Relaxed structures: LaAgCuZn3

In LaAgCuZn3, every Zn atom was replaced by Al, Ga or In. Each began in the structure of LaAgCuZn3, and the atoms and the lattice relaxed within its symmetry.

LaAgCuZn3 (P-6m2), relaxed in LDA (CP2K):
{"group": "P-6m2", "cell": {"a": 5.274, "c": 4.266}, "sites": [["Ag", "1c", "1/3", "2/3", 0], ["Cu", "1a", 0, 0, 0], ["La", "1e", "2/3", "1/3", 0], ["Zn", "3k", 0.1617, 0.3233, 0.5]]}

LaAgCuAl3 (P-6m2), relaxed in PBEsol (our DFT code):
{"group": "P-6m2", "cell": {"a": 5.504, "c": 4.199}, "sites": [["Ag", "1c", "1/3", "2/3", 0], ["Al", "3k", 0.1625, 0.325, 0.5], ["Cu", "1a", 0, 0, 0], ["La", "1e", "2/3", "1/3", 0]]}

LaAgCuAl3 (P-6m2), relaxed in LDA (CP2K):
{"group": "P-6m2", "cell": {"a": 5.458, "c": 4.157}, "sites": [["Ag", "1c", "1/3", "2/3", 0], ["Al", "3k", 0.1622, 0.3243, 0.5], ["Cu", "1a", 0, 0, 0], ["La", "1e", "2/3", "1/3", 0]]}

LaAgCuGa3 (P-6m2), relaxed in PBEsol (our DFT code):
{"group": "P-6m2", "cell": {"a": 5.465, "c": 4.199}, "sites": [["Ag", "1c", "1/3", "2/3", 0], ["Cu", "1a", 0, 0, 0], ["Ga", "3k", 0.1616, 0.3232, 0.5], ["La", "1e", "2/3", "1/3", 0]]}

LaAgCuGa3 (P-6m2), relaxed in LDA (CP2K):
{"group": "P-6m2", "cell": {"a": 5.436, "c": 4.156}, "sites": [["Ag", "1c", "1/3", "2/3", 0], ["Cu", "1a", 0, 0, 0], ["Ga", "3k", 0.1612, 0.3225, 0.5], ["La", "1e", "2/3", "1/3", 0]]}

LaAgCuIn3 (P-6m2), unstable to distortion according to a learned potential, relaxed in PBEsol (our DFT code):
{"group": "P-6m2", "cell": {"a": 5.889, "c": 4.39}, "sites": [["Ag", "1c", "1/3", "2/3", 0], ["Cu", "1a", 0, 0, 0], ["In", "3k", 0.1636, 0.3272, 0.5], ["La", "1e", "2/3", "1/3", 0]]}

LaAgCuIn3 (P-6m2), unstable to distortion according to a learned potential, relaxed in LDA (CP2K):
{"group": "P-6m2", "cell": {"a": 5.85, "c": 4.347}, "sites": [["Ag", "1c", "1/3", "2/3", 0], ["Cu", "1a", 0, 0, 0], ["In", "3k", 0.1634, 0.3269, 0.5], ["La", "1e", "2/3", "1/3", 0]]}

LaAgCuAl3 (P-6m2), held on the lattice of LaAgCuZn3, relaxed in r2SCAN (our DFT code):
{"group": "P-6m2", "cell": {"a": 5.375, "c": 4.33}, "sites": [["Ag", "1c", "1/3", "2/3", 0], ["Al", "3k", 0.1634, 0.3269, 0.5], ["Cu", "1a", 0, 0, 0], ["La", "1e", "2/3", "1/3", 0]]}

LaAgCuAl3 (P-6m2), held on the lattice of LaAgCuZn3, relaxed in PBEsol (our DFT code):
{"group": "P-6m2", "cell": {"a": 5.317, "c": 4.302}, "sites": [["Ag", "1c", "1/3", "2/3", 0], ["Al", "3k", 0.1636, 0.3273, 0.5], ["Cu", "1a", 0, 0, 0], ["La", "1e", "2/3", "1/3", 0]]}

LaAgCuAl3 (P-6m2), held on the lattice of LaAgCuZn3, relaxed in LDA (CP2K):
{"group": "P-6m2", "cell": {"a": 5.274, "c": 4.265}, "sites": [["Ag", "1c", "1/3", "2/3", 0], ["Al", "3k", 0.1634, 0.3269, 0.5], ["Cu", "1a", 0, 0, 0], ["La", "1e", "2/3", "1/3", 0]]}
